Relaxed structures: Ba2PtAl

Films of Ba2PtAl with (11-20) faces were cut to different thicknesses. Each has the bulk's composition, and bare surfaces. The in-plane lattice was held at the bulk's, and all atoms relaxed.

Ba2PtAl (R3m), relaxed in PBEsol (GPAW):
{"group": "R3m", "cell": {"a": 4.435, "c": 25.927}, "sites": [["Al", "3a", 0, 0, 0.7516], ["Ba", "3a", 0, 0, 0.0004], ["Ba", "3a", 0, 0, 0.1694], ["Pt", "3a", 0, 0, 0.4183]]}

Ba2PtAl (R3m), relaxed in WC (SIESTA) (doubtful: it relaxed to a cell whose proportions differ from the given one's by over 8%):
{"group": "R3m", "cell": {"a": 4.447, "c": 25.028}, "sites": [["Al", "3a", 0, 0, 0.7517], ["Ba", "3a", 0, 0, 0.1709], ["Ba", "3a", 0, 0, 0.9988], ["Pt", "3a", 0, 0, 0.4184]]}

The (11-20) surface of Ba2PtAl (R3m), 4.4 Å film, relaxed in r2SCAN (VASP):
8
Lattice="9.4065 0.1103 0 -2.1873 7.3823 0 0 0 15.2174" pbc="T T F"
Al 5.163 6.315 6.102
Ba 4.218 2.122 6.349
Ba 8.238 3.321 6.348
Pt 6.789 0.828 7.545
Pt 5.695 4.519 7.673
Ba 3.124 5.813 8.869
Ba 7.145 7.012 8.87
Al 6.257 2.624 9.116

The (11-20) surface of Ba2PtAl (R3m), 4.4 Å film, relaxed in PBEsol (GPAW):
8
Lattice="9.0133 0.0001 0 -2.1822 7.365 0 0 0 15.2174" pbc="T T F"
Al 4.905 6.113 6.093
Ba 3.934 2.096 6.371
Ba 7.904 3.294 6.372
Pt 6.502 0.726 7.433
Pt 5.411 4.408 7.784
Ba 2.843 5.779 8.846
Ba 6.813 6.976 8.845
Al 5.996 2.43 9.125

The (11-20) surface of Ba2PtAl (R3m), 4.4 Å film, relaxed in WC (SIESTA):
8
Lattice="8.7267 -0.0919 0 -2.188 7.3844 0 0 0 15.2174" pbc="T T F"
Al 4.642 6.212 6.065
Ba 3.708 1.943 6.451
Ba 7.751 3.145 6.453
Pt 6.28 0.686 7.593
Pt 5.186 4.379 7.624
Ba 2.614 5.635 8.766
Ba 6.657 6.837 8.765
Al 5.736 2.52 9.152

The (11-20) surface of Ba2PtAl (R3m), 8.9 Å film, relaxed in r2SCAN (VASP):
16
Lattice="9.4065 0.1103 0 -2.1873 7.3823 0 0 0 19.6523" pbc="T T F"
Ba 8.109 3.544 6.332
Ba 4.179 2.411 6.363
Al 5.354 5.768 6.418
Pt 6.811 0.711 6.914
Pt 5.742 4.441 8.49
Ba 0.023 0.054 8.631
Ba 2.764 6.136 8.592
Al 6.428 1.996 8.954
Al 5.334 5.687 10.699
Ba -1.07 3.745 11.021
Ba 3.858 2.445 11.06
Pt 6.835 0.749 11.162
Pt 5.718 4.402 12.738
Al 6.448 2.077 13.235
Ba 3.086 6.102 13.289
Ba 7.015 7.235 13.32

The (11-20) surface of Ba2PtAl (R3m), 8.9 Å film, relaxed in PBEsol (GPAW):
16
Lattice="9.0133 0.0001 0 -2.1822 7.365 0 0 0 19.6523" pbc="T T F"
Ba 3.911 2.332 6.406
Ba 7.793 3.464 6.383
Al 5.064 5.664 6.409
Pt 6.525 0.627 6.889
Pt 5.449 4.341 8.502
Ba 0.059 0.067 8.648
Ba 2.539 6.061 8.607
Al 6.136 1.899 8.943
Al 5.044 5.582 10.71
Ba 3.631 2.378 11.046
Ba -1.032 3.75 11.004
Pt 6.54 0.659 11.151
Pt 5.434 4.31 12.763
Al 6.156 1.981 13.243
Ba 2.82 6.015 13.246
Ba 6.702 7.147 13.27

The (11-20) surface of Ba2PtAl (R3m), 8.9 Å film, relaxed in WC (SIESTA):
16
Lattice="8.7267 -0.0919 0 -2.188 7.3844 0 0 0 19.6523" pbc="T T F"
Al 4.855 5.599 6.353
Ba 3.697 2.298 6.471
Ba 7.581 3.425 6.476
Pt 6.318 0.558 6.88
Pt 5.217 4.281 8.495
Ba 2.364 6.007 8.6
Ba 0.093 0.079 8.66
Al 5.91 1.816 8.935
Al 4.816 5.509 10.717
Ba -1.001 3.772 10.992
Ba 3.458 2.315 11.052
Pt 6.311 0.589 11.158
Pt 5.224 4.25 12.773
Ba 2.603 5.99 13.181
Ba 6.487 7.118 13.176
Al 5.949 1.907 13.3
